Relaxed structures from a DFT study of Sb on Si's site in SiO2 (P3221)

They can include metastable forms and reference structures, such as a clean host or a free molecule. Learned potentials proposed many of the starting structures, and made any amorphous part.

A periodic cell (O48SbSi23, charge +1), relaxed in r2SCAN:
72
Lattice="-4.9196 -8.521 0 -9.8392 0 0 0 0 -10.8317" pbc="T T T"
Si -3.608 -6.244 -10.823
Si -6.076 -1.982 -10.823
O -9.509 -1.834 -10.268
O -11.96 -5.996 -10.229
O -7.005 -5.969 -10.211
O -4.618 -1.74 -10.184
O -9.451 -6.702 -9.687
O -2.137 -2.485 -9.672
O -4.553 -6.738 -9.595
O -7.059 -2.489 -9.617
Si -10.924 -6.496 -9.111
Si -8.578 -2.417 -9.103
Si -6.041 -6.464 -9.007
Si -3.594 -2.23 -9.033
O -11.401 -8 -8.602
O -9.119 -3.792 -8.474
O -6.565 -7.842 -8.356
O -4.106 -3.606 -8.362
O -3.528 -1.102 -7.88
O -10.946 -5.528 -7.816
O -5.999 -5.328 -7.848
O -8.692 -1.355 -7.826
Sb -12.518 -8.52 -7.211
Si -7.495 -8.509 -7.213
Si -10.01 -4.334 -7.225
Si -5.086 -4.164 -7.214
O -13.602 -7.138 -6.627
O -10.927 -3.17 -6.594
O -6.023 -2.967 -6.627
O -8.446 -7.399 -6.537
O -9.035 -4.893 -6.072
O -1.627 -0.651 -6.082
O -4.2 -4.707 -5.96
O -6.526 -0.521 -5.784
Si -8.518 -6.263 -5.392
Si -10.954 -2.035 -5.434
Si -3.66 -6.086 -5.339
Si -6.012 -2.026 -5.312
O -9.458 -1.783 -4.85
O -11.982 -6.028 -4.818
O -7.063 -5.997 -4.754
O -4.538 -1.812 -4.743
O -9.54 -6.75 -4.24
O -4.596 -6.678 -4.184
O -7.036 -2.56 -4.199
O -2.08 -2.521 -4.227
Si -11.001 -6.523 -3.606
Si -6.083 -6.495 -3.57
Si -8.523 -2.281 -3.615
Si -3.535 -2.297 -3.563
O -11.547 -7.895 -2.965
O -6.569 -7.912 -2.985
O -9.094 -3.652 -3.005
O -4.098 -3.671 -2.933
O -8.485 -1.144 -2.469
O -10.96 -5.405 -2.444
O -6.033 -5.388 -2.399
O -3.498 -1.162 -2.416
Si -12.484 -8.517 -1.802
Si -7.497 -8.509 -1.804
Si -10.016 -4.255 -1.824
Si -5.075 -4.25 -1.775
O -8.416 -7.335 -1.19
O -10.971 -3.113 -1.204
O -6.016 -3.096 -1.155
O -13.416 -7.372 -1.147
O -9.043 -4.835 -0.663
O -4.158 -4.859 -0.593
O -6.639 -0.614 -0.626
O -1.646 -0.584 -0.624
Si -8.46 -6.204 -0.039
Si -1.164 -2.002 -0.035

A periodic cell (O48SbSi23, charge -1), relaxed in r2SCAN:
72
Lattice="-4.9196 -8.521 0 -9.8392 0 0 0 0 -10.8317" pbc="T T T"
Si -10.943 -1.922 -10.761
O -11.944 -5.676 -10.394
O -7.031 -6.004 -10.19
O -4.598 -1.817 -10.241
O -9.488 -1.662 -10.133
O -9.528 -6.732 -9.793
O -7.06 -2.518 -9.678
O -4.553 -6.649 -9.633
O -2.119 -2.404 -9.6
Si -11.04 -6.452 -9.282
O -11.85 -7.797 -9.045
Si -6.017 -6.447 -9.003
Si -8.493 -2.234 -8.974
Si -3.61 -2.212 -9.027
O -9.114 -3.653 -8.47
O -6.55 -7.818 -8.334
O -4.112 -3.562 -8.31
O -10.892 -5.515 -7.946
O -6.004 -5.3 -7.856
O -3.582 -1.027 -7.932
O -8.352 -1.247 -7.733
Si -10.005 -4.324 -7.305
Si -7.498 -8.506 -7.221
Si -5.082 -4.167 -7.164
Sb -11.909 -8.488 -7.106
O -13.357 -7.233 -6.624
O -10.989 -3.24 -6.619
O -8.448 -7.419 -6.511
O -6.013 -3.007 -6.526
O -9.021 -4.898 -6.151
O -1.667 -0.72 -6.112
O -4.184 -4.781 -5.97
Si -10.992 -2.108 -5.459
Si -8.514 -6.236 -5.417
Si -3.599 -6.192 -5.416
O -7.152 -0.901 -5.23
Si -6.189 -2.168 -5.132
O -7.035 -6.038 -4.812
O -11.979 -5.94 -4.753
O -9.534 -1.935 -4.833
O -4.688 -1.79 -4.646
O -2.184 -2.55 -4.288
O -4.571 -6.727 -4.228
O -9.519 -6.633 -4.217
O -7.034 -3.029 -4.037
Si -8.475 -2.318 -3.667
Si -6.052 -6.544 -3.635
Si -10.989 -6.428 -3.575
Si -3.601 -2.303 -3.573
O -6.554 -7.957 -3.031
O -11.455 -7.807 -2.91
O -4.139 -3.688 -2.949
O -9.172 -3.581 -2.934
O -8.388 -1.112 -2.575
O -6.056 -5.453 -2.447
O -10.982 -5.329 -2.394
O -3.459 -1.199 -2.397
Si -12.422 -8.508 -1.833
Si -5.139 -4.283 -1.828
Si -10.022 -4.206 -1.752
Si -2.546 -0.002 -1.819
O -8.376 -7.327 -1.238
O -6.066 -3.141 -1.189
O -13.355 -7.394 -1.117
O -10.923 -3.071 -1.057
O -4.231 -4.883 -0.658
O -8.998 -4.836 -0.672
O -6.557 -0.657 -0.716
O -1.621 -0.55 -0.612
Si -8.467 -6.223 -0.056
Si -13.416 -6.202 -0.015
Si -6.08 -2.021 -0.025

A periodic cell (O48SbSi23, charge -3), relaxed in r2SCAN:
72
Lattice="-4.9196 -8.521 0 -9.8392 0 0 0 0 -10.8317" pbc="T T T"
Si -8.523 -6.278 -10.799
Si -3.656 -6.272 -10.788
Si -6.104 -1.679 -10.543
O -9.456 -2.132 -10.431
O -4.455 -1.739 -10.313
O -11.989 -6.338 -10.239
O -7.108 -5.872 -10.112
O -9.469 -6.828 -9.651
O -2.092 -2.607 -9.737
O -4.632 -6.459 -9.515
O -7.056 -2.552 -9.499
O -6.177 -0.219 -9.399
Si -11.022 -7.072 -9.099
Si -8.601 -2.381 -9.063
Si -3.535 -2.221 -9.104
Si -6.102 -6.263 -8.907
O -9.126 -3.78 -8.415
O -6.512 -7.689 -8.278
O -4.155 -3.486 -8.322
O -8.86 -1.115 -8.112
O -10.884 -5.759 -7.959
O -3.397 -1.032 -8.022
O -6.118 -5.112 -7.772
Si -10.055 -4.542 -7.325
Sb -7.415 0 -7.225
Si -2.469 -0.001 -7.223
Si -5.133 -3.983 -7.114
O -11.042 -3.418 -6.663
O -5.97 -2.771 -6.481
O -8.301 -7.484 -6.418
O -13.787 -7.413 -6.327
O -1.59 -0.841 -6.178
O -9.072 -5.035 -6.123
O -4.19 -4.74 -6.031
Si -11.02 -2.261 -5.535
Si -3.679 -6.145 -5.382
Si -8.449 -6.295 -5.337
Si -6.099 -1.45 -5.343
O -11.091 -8.309 -5.028
O -11.974 -5.981 -4.942
O -9.547 -2.064 -4.933
O -4.542 -1.7 -4.803
O -7.01 -5.897 -4.702
O -2.181 -2.641 -4.322
O -7.066 -2.188 -4.204
O -9.37 -6.782 -4.131
O -4.534 -6.386 -4.013
Si -11.018 -6.849 -3.898
Si -8.573 -2.246 -3.657
Si -3.602 -2.24 -3.645
Si -6.033 -6.299 -3.466
O -6.462 -7.749 -2.895
O -8.945 -3.651 -2.949
O -4.222 -3.491 -2.854
O -11.807 -7.743 -2.79
O -10.889 -5.501 -2.755
O -3.379 -1.057 -2.567
O -8.823 -1.033 -2.603
O -6.097 -5.212 -2.277
Si -10.023 -4.429 -1.991
Si -12.77 -8.519 -1.804
Si -7.375 -8.519 -1.81
Si -5.101 -4.088 -1.62
O -11.024 -3.31 -1.329
O -13.746 -7.476 -1.017
O -8.289 -7.456 -1.048
O -5.972 -3.014 -0.862
O -9.145 -5.026 -0.756
O -6.911 -0.78 -0.8
O -4.024 -4.861 -0.655
O -1.54 -0.771 -0.73
Si -10.955 -2.217 -0.147

A periodic cell (O48SbSi23, charge -2, atomic moments summing to 0.5 μB), relaxed in r2SCAN:
72
Lattice="-4.9196 -8.521 0 -9.8392 0 0 0 0 -10.8317" pbc="T T T"
Si -6.109 -1.965 -10.827
Si -10.94 -1.931 -10.752
O -11.934 -5.858 -10.373
O -6.954 -6.069 -10.236
O -4.623 -1.77 -10.217
O -9.546 -1.563 -10.043
O -9.449 -6.629 -9.778
O -4.511 -6.743 -9.657
O -7.112 -2.448 -9.672
O -2.161 -2.456 -9.643
Si -10.964 -6.493 -9.226
Si -5.978 -6.548 -9.03
Si -3.635 -2.234 -9.029
O -11.527 -7.925 -8.853
Si -8.508 -2.123 -8.898
O -6.533 -7.923 -8.389
O -9.117 -3.57 -8.439
O -4.165 -3.595 -8.353
O -10.906 -5.438 -7.983
O -5.965 -5.425 -7.874
O -3.567 -1.076 -7.909
O -8.341 -1.149 -7.669
Si -10.024 -4.271 -7.309
Si -5.102 -4.24 -7.191
Si -2.573 -0.003 -7.232
Sb -11.754 -8.479 -6.888
O -8.409 -7.36 -6.6
O -13.456 -7.286 -6.55
O -11.04 -3.209 -6.633
O -6.128 -3.177 -6.574
O -9.046 -4.872 -6.161
O -1.712 -0.698 -6.067
O -4.163 -4.776 -5.996
Si -8.521 -6.219 -5.459
Si -3.623 -6.194 -5.402
Si -11.03 -2.104 -5.442
Si -6.222 -2.201 -5.249
O -7.367 -1.056 -4.901
O -7.062 -6.042 -4.802
O -9.594 -1.957 -4.824
O -4.704 -1.806 -4.76
O -12.021 -5.88 -4.707
O -9.537 -6.669 -4.291
O -2.235 -2.566 -4.291
O -4.591 -6.645 -4.168
O -6.939 -3.155 -4.099
Si -8.313 -2.205 -3.812
Si -6.081 -6.505 -3.605
Si -10.972 -6.388 -3.594
Si -3.669 -2.292 -3.627
O -6.567 -7.931 -3.011
O -9.044 -3.484 -2.986
O -11.435 -7.754 -2.898
O -4.184 -3.654 -2.934
O -3.53 -1.154 -2.474
O -8.355 -1.122 -2.545
O -6.093 -5.434 -2.392
O -10.843 -5.276 -2.434
Si -12.416 -8.488 -1.855
Si -5.161 -4.258 -1.801
Si -9.866 -4.137 -1.823
Si -2.585 -0.012 -1.841
O -13.393 -7.38 -1.184
O -8.408 -7.344 -1.233
O -6.064 -3.111 -1.138
O -10.797 -3.078 -1.033
O -8.857 -4.804 -0.735
O -6.559 -0.592 -0.694
O -4.212 -4.878 -0.648
O -1.679 -0.602 -0.641
Si -8.41 -6.199 -0.086
Si -13.42 -6.232 -0.046

A periodic cell (O48SbSi23, atomic moments summing to 0.8 μB), relaxed in r2SCAN:
72
Lattice="-4.9196 -8.521 0 -9.8392 0 0 0 0 -10.8317" pbc="T T T"
Si -6.11 -1.952 -10.782
O -11.895 -6.006 -10.287
O -6.914 -6.013 -10.251
O -9.525 -1.839 -10.224
O -4.627 -1.722 -10.201
O -9.356 -6.66 -9.711
O -2.17 -2.533 -9.719
O -4.479 -6.71 -9.574
O -7.08 -2.481 -9.595
Si -10.858 -6.579 -9.173
Si -3.612 -2.238 -9.057
Si -5.989 -6.491 -9.01
Si -8.586 -2.384 -9.026
O -11.238 -8.108 -8.76
O -9.121 -3.801 -8.468
O -6.499 -7.885 -8.379
O -4.138 -3.605 -8.382
O -10.919 -5.594 -7.871
O -5.99 -5.363 -7.852
O -3.506 -1.097 -7.928
O -8.654 -1.361 -7.767
Sb -12.638 -8.263 -7.315
Si -10.027 -4.383 -7.254
Si -5.075 -4.197 -7.207
Si -2.546 -0.006 -7.243
O -8.37 -7.373 -6.583
O -10.972 -3.237 -6.622
O -6.028 -3.042 -6.607
O -13.948 -7.446 -6.096
O -9.068 -4.92 -6.07
O -1.687 -0.719 -6.085
O -4.137 -4.783 -6.019
O -6.562 -0.509 -5.99
Si -11.019 -2.11 -5.455
Si -8.512 -6.281 -5.409
Si -6.074 -1.937 -5.421
Si -3.726 -6.13 -5.226
O -12.001 -6.044 -4.814
O -9.561 -1.85 -4.822
O -4.599 -1.762 -4.791
O -7.079 -5.989 -4.721
O -9.544 -6.821 -4.286
O -2.181 -2.61 -4.279
O -7.068 -2.459 -4.257
O -4.581 -6.352 -3.886
Si -10.997 -6.554 -3.639
Si -8.544 -2.265 -3.644
Si -3.624 -2.293 -3.621
Si -6.134 -6.404 -3.477
O -11.561 -7.907 -2.971
O -6.527 -7.882 -2.97
O -9.031 -3.663 -3.013
O -4.233 -3.623 -2.938
O -10.884 -5.437 -2.474
O -8.529 -1.131 -2.484
O -3.484 -1.147 -2.488
O -6.226 -5.317 -2.285
Si -9.951 -4.282 -1.846
Si -7.59 -0.001 -1.815
Si -2.554 -0.013 -1.832
Si -5.15 -4.229 -1.747
O -8.383 -7.361 -1.202
O -10.916 -3.16 -1.204
O -13.432 -7.377 -1.145
O -6.052 -3.074 -1.1
O -8.955 -4.846 -0.704
O -1.638 -0.644 -0.662
O -4.164 -4.872 -0.631
O -6.667 -0.61 -0.639
Si -8.379 -6.209 -0.072
Si -13.403 -6.231 -0.007
Si -10.987 -2.046 -0.038

A periodic cell (O48SbSi23, charge -5), relaxed in r2SCAN:
72
Lattice="-4.9196 -8.521 0 -9.8392 0 0 0 0 -10.8317" pbc="T T T"
Si -13.229 -6.507 -10.751
Si -8.623 -6.393 -10.774
Si -5.984 -2.163 -10.788
Si -10.73 -1.898 -10.694
O -11.809 -5.67 -10.544
O -7.267 -6.139 -9.958
O -4.582 -1.887 -10.017
O -2.074 -2.707 -9.938
O -4.721 -6.194 -9.819
O -9.714 -6.914 -9.732
O -7.171 -2.453 -9.748
O -9.597 -1.456 -9.622
O -12.526 -7.539 -9.456
Si -11.245 -6.557 -9.172
Si -3.375 -2.364 -9.061
Si -6.025 -6.238 -8.949
Si -8.42 -2.231 -8.721
O -9.108 -3.705 -8.532
O -11.145 -5.221 -8.163
O -3.813 -3.661 -8.234
O -6.216 -7.609 -8.115
O -2.955 -1.136 -8.116
O -6.037 -5.003 -7.906
Si -10.057 -4.347 -7.387
O -8.028 -1.682 -7.304
Si -5.002 -3.99 -7.155
Si -2.237 -0.017 -7.206
Sb -11.05 -7.854 -6.796
O -5.67 -2.601 -6.822
O -12.964 -7.04 -6.56
O -8.366 -7.743 -6.537
O -10.885 -3.239 -6.536
O -9.107 -5.154 -6.373
O -1.308 -0.703 -6.096
O -4.318 -4.756 -5.913
Si -6.783 -1.696 -5.839
Si -8.941 -6.538 -5.52
Si -3.653 -6.15 -5.37
Si -1.282 -2.149 -5.357
O -7.373 -3.063 -4.984
O -7.388 -6.301 -4.852
O -7.869 -0.848 -4.842
O -2.747 -2.375 -4.719
O -5.272 -1.508 -4.502
O -4.824 -6.79 -4.442
O -12.262 -5.736 -4.387
O -10.014 -2.187 -4.233
O -9.66 -6.497 -4.033
Si -8.352 -2.221 -3.915
Si -6.268 -6.566 -3.754
Si -4.045 -2.138 -3.75
Si -11.102 -6.199 -3.373
O -4.322 -3.574 -3.037
O -6.582 -7.947 -2.944
O -8.56 -3.666 -2.926
O -11.505 -7.537 -2.59
O -6.148 -5.404 -2.628
O -8.103 -1.344 -2.484
O -3.474 -1.228 -2.476
O -10.87 -4.916 -2.421
Si -5.015 -4.486 -1.898
Si -9.602 -4.099 -1.824
Si -2.562 -0.096 -1.794
Si -7.403 -0.13 -1.749
O -3.945 -5.385 -1.16
O -8.421 -7.513 -1.094
O -10.177 -2.815 -1.032
O -13.43 -7.833 -0.921
O -5.802 -3.481 -0.872
O -6.26 -0.827 -0.8
O -8.924 -5.014 -0.679
O -1.61 -0.631 -0.585

A periodic cell (O48SbSi23, charge -4, atomic moments summing to 0.6 μB), relaxed in r2SCAN:
72
Lattice="-4.9196 -8.521 0 -9.8392 0 0 0 0 -10.8317" pbc="T T T"
Si -13.435 -6.317 -10.793
Si -8.588 -6.329 -10.74
Si -6.13 -1.721 -10.585
O -9.47 -2.171 -10.459
O -11.972 -6.302 -10.158
O -4.483 -1.657 -10.248
O -7.189 -5.895 -10.04
O -2.125 -2.636 -9.77
O -6.391 -0.251 -9.673
O -9.499 -6.974 -9.61
O -4.667 -6.307 -9.592
O -7.083 -2.643 -9.57
Si -11.07 -7.208 -9.059
Si -8.616 -2.509 -9.098
Si -3.539 -2.203 -9.092
Si -6.097 -6.218 -8.888
O -9.157 -3.948 -8.528
O -6.414 -7.678 -8.272
O -4.152 -3.46 -8.296
O -8.897 -1.365 -8.042
O -3.288 -1.028 -8.019
O -10.914 -5.85 -7.901
O -6.101 -5.085 -7.735
Si -10.065 -4.619 -7.356
Sb -12.445 -8.513 -7.191
Si -2.357 -0.004 -7.217
Si -5.156 -3.911 -7.08
O -11.018 -3.451 -6.703
O -6.028 -2.7 -6.532
O -8.19 -7.499 -6.4
O -13.906 -7.091 -6.437
O -1.475 -0.86 -6.185
O -9.055 -5.063 -6.147
O -4.234 -4.536 -5.893
Si -11.004 -2.315 -5.553
Si -3.719 -5.996 -5.352
Si -6.138 -1.33 -5.385
Si -8.444 -6.314 -5.339
O -12.014 -5.895 -4.896
O -9.565 -2.232 -4.866
O -11.282 -8.267 -4.789
O -4.565 -1.569 -4.844
O -7.036 -5.874 -4.659
O -2.248 -2.624 -4.392
O -7.036 -2.215 -4.26
O -9.396 -6.845 -4.183
O -4.541 -6.343 -3.972
Si -11.049 -6.795 -3.873
Si -3.656 -2.202 -3.706
Si -8.509 -2.204 -3.649
Si -6.047 -6.302 -3.448
O -6.48 -7.76 -2.895
O -10.729 -5.332 -2.918
O -4.295 -3.463 -2.934
O -8.764 -0.842 -2.795
O -8.792 -3.501 -2.72
O -3.382 -1.08 -2.564
O -11.746 -7.456 -2.529
O -6.109 -5.239 -2.238
Si -9.958 -4.364 -1.961
Si -12.69 -8.519 -1.814
Si -2.478 -0.002 -1.808
Si -5.024 -4.157 -1.652
O -11.037 -3.287 -1.356
O -8.299 -7.443 -1.052
O -6.845 -1.073 -1.094
O -3.862 -5.011 -0.88
O -13.677 -7.667 -0.837
O -9.235 -5.074 -0.684
O -5.786 -3.17 -0.71
O -1.564 -0.764 -0.717
Si -10.975 -2.219 -0.153

A periodic cell (O48SbSi23, atomic moments summing to 0.8 μB), relaxed in r2SCAN:
72
Lattice="-4.9196 -8.521 0 -9.8392 0 0 0 0 -10.8317" pbc="T T T"
Si -13.426 -6.238 -10.808
Si -6.104 -1.983 -10.796
O -11.93 -5.977 -10.257
O -9.503 -1.901 -10.318
O -6.98 -5.95 -10.201
O -4.635 -1.743 -10.176
O -9.426 -6.68 -9.695
O -2.155 -2.502 -9.699
O -4.538 -6.703 -9.578
O -7.087 -2.519 -9.618
Si -10.921 -6.558 -9.13
Si -8.611 -2.446 -9.089
Si -6.019 -6.427 -8.98
Si -3.6 -2.228 -9.034
O -11.38 -8.057 -8.714
O -9.143 -3.87 -8.533
O -6.548 -7.811 -8.347
O -4.11 -3.591 -8.338
O -3.495 -1.09 -7.899
O -10.953 -5.584 -7.827
O -6.006 -5.284 -7.828
O -8.806 -1.44 -7.832
Si -10.02 -4.382 -7.264
Sb -12.564 -8.515 -7.209
Si -7.465 -8.509 -7.214
Si -5.096 -4.119 -7.175
O -13.725 -7.051 -6.622
O -10.931 -3.215 -6.613
O -6.032 -2.918 -6.612
O -8.415 -7.412 -6.519
O -9.039 -4.91 -6.095
O -1.614 -0.683 -6.089
O -4.222 -4.629 -5.901
O -6.486 -0.465 -5.686
Si -10.932 -2.073 -5.46
Si -8.524 -6.267 -5.392
Si -3.694 -6.058 -5.354
Si -6.006 -1.962 -5.295
O -9.446 -1.815 -4.865
O -12.012 -5.997 -4.818
O -7.082 -5.986 -4.726
O -4.51 -1.833 -4.734
O -9.558 -6.752 -4.249
O -7.008 -2.568 -4.174
O -2.054 -2.542 -4.237
O -4.59 -6.612 -4.134
Si -11.03 -6.522 -3.634
Si -6.082 -6.465 -3.551
Si -8.504 -2.282 -3.629
Si -3.508 -2.311 -3.566
O -11.56 -7.881 -2.954
O -6.548 -7.895 -2.975
O -9.086 -3.65 -3.016
O -4.076 -3.669 -2.901
O -10.95 -5.413 -2.46
O -8.497 -1.135 -2.487
O -6.054 -5.363 -2.371
O -3.464 -1.163 -2.425
Si -12.497 -8.517 -1.801
Si -7.475 -8.509 -1.801
Si -10.008 -4.264 -1.842
Si -5.07 -4.24 -1.757
O -8.384 -7.334 -1.179
O -10.992 -3.138 -1.231
O -13.426 -7.378 -1.126
O -6.007 -3.087 -1.141
O -9.018 -4.837 -0.695
O -4.153 -4.86 -0.582
O -6.65 -0.627 -0.639
O -1.627 -0.602 -0.629
Si -11.003 -2.033 -0.053
Si -8.434 -6.19 -0.034

A periodic cell (O48SbSi23, charge -1), relaxed in r2SCAN:
72
Lattice="-4.9196 -8.521 0 -9.8392 0 0 0 0 -10.8317" pbc="T T T"
Si -1.145 -1.913 -10.796
Si -13.347 -6.274 -10.621
O -11.966 -5.266 -10.466
O -4.613 -1.866 -10.202
O -9.504 -1.732 -10.198
O -7.171 -5.911 -10.139
O -9.673 -6.653 -9.808
O -7.077 -2.595 -9.721
O -4.709 -6.621 -9.553
O -2.121 -2.405 -9.604
O -12.26 -7.327 -9.402
Si -11.147 -6.143 -9.379
Si -6.156 -6.382 -8.966
Si -8.513 -2.289 -9.04
Si -3.611 -2.271 -9.007
O -9.119 -3.671 -8.442
O -6.724 -7.752 -8.311
O -4.096 -3.633 -8.296
O -10.981 -5.412 -7.927
O -3.608 -1.105 -7.887
O -6.125 -5.243 -7.807
O -8.377 -1.238 -7.844
Sb -11.939 -8.419 -7.401
Si -10.031 -4.279 -7.258
Si -7.602 -8.503 -7.194
Si -5.111 -4.172 -7.149
O -13.353 -7.243 -6.709
O -10.94 -3.137 -6.57
O -8.615 -7.469 -6.481
O -5.972 -2.949 -6.538
O -9.089 -4.92 -6.113
O -1.718 -0.643 -6.078
O -4.235 -4.829 -5.961
Si -3.628 -6.252 -5.46
O -6.757 -0.596 -5.533
Si -8.59 -6.273 -5.394
Si -10.985 -2 -5.415
Si -6.107 -2.011 -5.207
O -7.086 -6.098 -4.85
O -12.017 -6.001 -4.782
O -9.52 -1.742 -4.8
O -4.625 -1.849 -4.59
O -4.617 -6.84 -4.312
O -9.557 -6.652 -4.163
O -2.121 -2.495 -4.22
O -7.1 -2.717 -4.135
Si -6.069 -6.564 -3.678
Si -11.05 -6.461 -3.573
Si -8.553 -2.251 -3.6
Si -3.552 -2.325 -3.492
O -6.591 -7.933 -2.994
O -9.195 -3.591 -2.99
O -11.516 -7.829 -2.884
O -3.998 -3.727 -2.844
O -6.021 -5.399 -2.576
O -8.456 -1.1 -2.464
O -11.05 -5.311 -2.44
O -3.478 -1.182 -2.344
Si -7.502 -8.488 -1.78
Si -5.064 -4.361 -1.79
Si -10.103 -4.181 -1.804
Si -12.439 -8.508 -1.746
O -8.427 -7.299 -1.201
O -6.011 -3.174 -1.23
O -10.974 -2.986 -1.168
O -13.313 -7.397 -0.998
O -9.095 -4.795 -0.699
O -6.536 -0.7 -0.685
O -4.335 -5.053 -0.58
O -1.656 -0.504 -0.567
Si -8.565 -6.17 -0.051
Si -6.065 -2.091 -0.045

A periodic cell (O48SbSi23, charge -1), relaxed in r2SCAN:
72
Lattice="-4.9196 -8.521 0 -9.8392 0 0 0 0 -10.8317" pbc="T T T"
Si -8.548 -6.313 -10.811
Si -3.614 -6.206 -10.83
Si -10.921 -1.969 -10.816
O -12 -5.994 -10.176
O -4.718 -1.838 -10.226
O -7.167 -5.953 -10.063
O -9.512 -1.794 -10.056
O -7.147 -2.835 -9.934
O -9.622 -6.979 -9.805
O -2.2 -2.454 -9.767
O -4.672 -6.585 -9.67
Si -11.071 -6.766 -9.069
Si -8.514 -2.671 -9.087
Si -3.641 -2.229 -9.092
Si -6.084 -6.335 -8.936
O -9.247 -4.084 -8.741
O -11.756 -8.151 -8.632
O -6.563 -7.729 -8.291
O -4.035 -3.592 -8.33
O -3.559 -1.016 -8.033
O -10.824 -5.803 -7.791
O -5.992 -5.194 -7.786
O -8.227 -2.039 -7.678
Si -9.987 -4.508 -7.357
Si -7.514 -8.515 -7.26
Sb -8.281 -0.003 -7.263
Si -5.061 -4.018 -7.145
O -13.168 -6.503 -6.833
O -10.914 -3.33 -6.718
O -5.897 -2.725 -6.706
O -8.449 -7.497 -6.447
O -1.607 -0.783 -6.266
O -8.955 -4.926 -6.176
O -6.85 -0.372 -5.884
O -4.312 -4.443 -5.766
Si -11.007 -2.174 -5.586
Si -8.542 -6.275 -5.4
Si -3.587 -5.861 -5.424
Si -6.167 -1.755 -5.438
O -9.607 -1.928 -4.831
O -7.103 -6.016 -4.731
O -4.732 -1.534 -4.679
O -12.046 -5.704 -4.599
O -2.27 -2.538 -4.475
O -4.583 -6.716 -4.434
O -9.611 -6.666 -4.256
O -7.102 -2.525 -4.337
Si -5.995 -6.53 -3.682
Si -8.548 -2.303 -3.673
Si -3.638 -2.201 -3.697
Si -11.05 -6.425 -3.568
O -4.086 -3.611 -3.055
O -6.46 -7.934 -3.037
O -11.593 -7.819 -2.962
O -8.999 -3.679 -2.952
O -8.523 -1.112 -2.563
O -5.887 -5.45 -2.489
O -3.377 -1.163 -2.475
O -10.912 -5.401 -2.329
Si -4.997 -4.249 -1.898
Si -12.525 -8.514 -1.837
Si -7.383 -8.516 -1.843
Si -9.934 -4.261 -1.769
O -5.967 -3.095 -1.354
O -8.3 -7.358 -1.198
O -10.819 -3.066 -1.16
O -13.438 -7.388 -1.118
O -4.069 -4.823 -0.705
O -6.691 -0.694 -0.704
O -1.519 -0.571 -0.662
O -9.027 -4.914 -0.62
Si -6.142 -2.089 -0.105

A periodic cell (O48SbSi23, charge -3), relaxed in r2SCAN:
72
Lattice="-4.9196 -8.521 0 -9.8392 0 0 0 0 -10.8317" pbc="T T T"
Si -8.504 -6.247 -10.82
Si -10.913 -1.933 -10.817
Si -6.019 -1.571 -10.639
O -11.927 -6.27 -10.382
O -4.381 -1.698 -10.33
O -7.018 -6.021 -10.213
O -9.442 -1.678 -10.25
O -9.416 -6.844 -9.664
O -4.579 -6.756 -9.656
O -7.027 -2.476 -9.668
O -2.017 -2.422 -9.593
O -6.184 -0.172 -9.541
Si -11.017 -6.959 -9.173
Si -3.53 -2.182 -9.075
Si -6.024 -6.467 -9.021
Si -8.452 -2.121 -9.016
O -9.044 -3.493 -8.387
O -4.148 -3.523 -8.422
O -6.55 -7.811 -8.303
O -10.853 -5.449 -8.222
O -5.984 -5.295 -7.906
O -3.496 -1.084 -7.886
O -8.443 -0.942 -7.94
Si -10.044 -4.341 -7.438
Sb -11.843 -8.352 -7.273
Si -5.096 -4.111 -7.256
Si -2.525 -0.019 -7.177
O -11.096 -3.314 -6.721
O -6.057 -2.983 -6.612
O -13.37 -7.234 -6.474
O -8.387 -7.475 -6.428
O -9.092 -4.971 -6.251
O -4.186 -4.687 -6.059
O -1.587 -0.766 -6.102
Si -11.046 -2.237 -5.516
Si -8.559 -6.23 -5.414
Si -3.618 -6.068 -5.414
Si -6.236 -2.249 -5.156
O -9.619 -2.261 -4.866
O -7.432 -1.203 -4.935
O -12.007 -5.687 -4.78
O -7.134 -5.967 -4.708
O -4.757 -1.766 -4.679
O -2.302 -2.595 -4.379
O -9.622 -6.652 -4.272
O -4.615 -6.444 -4.183
O -6.93 -3.266 -4.076
Si -8.344 -2.323 -3.824
Si -11.072 -6.326 -3.63
Si -3.662 -2.255 -3.597
Si -6.077 -6.329 -3.531
O -11.745 -7.669 -3.11
O -6.482 -7.787 -2.943
O -9.003 -3.603 -2.907
O -4.144 -3.575 -2.829
O -8.518 -1.172 -2.639
O -3.415 -1.056 -2.542
O -10.92 -5.307 -2.399
O -6.067 -5.286 -2.303
Si -7.619 -0.012 -1.998
Si -7.447 -8.447 -1.829
Si -9.931 -4.183 -1.777
Si -5.111 -4.134 -1.633
O -13.545 -7.524 -1.199
O -8.4 -7.295 -1.232
O -10.91 -3.063 -1.13
O -6.478 -0.636 -1.085
O -5.905 -2.986 -0.907
O -9.072 -4.86 -0.578
O -4.093 -4.947 -0.644
O -1.652 -0.563 -0.629
Si -13.437 -6.369 -0.063
